Relaxed structures: Zr2NO

Hydrostatic pressure was applied to Zr2NO. The atoms and the lattice relaxed at each pressure.

Zr2NO (R-3m), at 2.5 GPa, relaxed in PBEsol (VASP):
{"group": "R-3m", "cell": {"a": 3.206, "c": 15.782}, "sites": [["N", "3a", 0, 0, 0], ["O", "3b", 0, 0, 0.5], ["Zr", "6c", 0, 0, 0.2555]]}

Zr2NO (R-3m), at 5 GPa, relaxed in PBEsol (VASP):
{"group": "R-3m", "cell": {"a": 3.195, "c": 15.723}, "sites": [["N", "3a", 0, 0, 0], ["O", "3b", 0, 0, 0.5], ["Zr", "6c", 0, 0, 0.2552]]}

Zr2NO (R-3m), at 7.5 GPa, relaxed in PBEsol (VASP):
{"group": "R-3m", "cell": {"a": 3.185, "c": 15.668}, "sites": [["N", "3a", 0, 0, 0], ["O", "3b", 0, 0, 0.5], ["Zr", "6c", 0, 0, 0.255]]}

Zr2NO (R-3m), at 10 GPa, relaxed in PBEsol (VASP):
{"group": "R-3m", "cell": {"a": 3.176, "c": 15.616}, "sites": [["N", "3a", 0, 0, 0], ["O", "3b", 0, 0, 0.5], ["Zr", "6c", 0, 0, 0.2548]]}
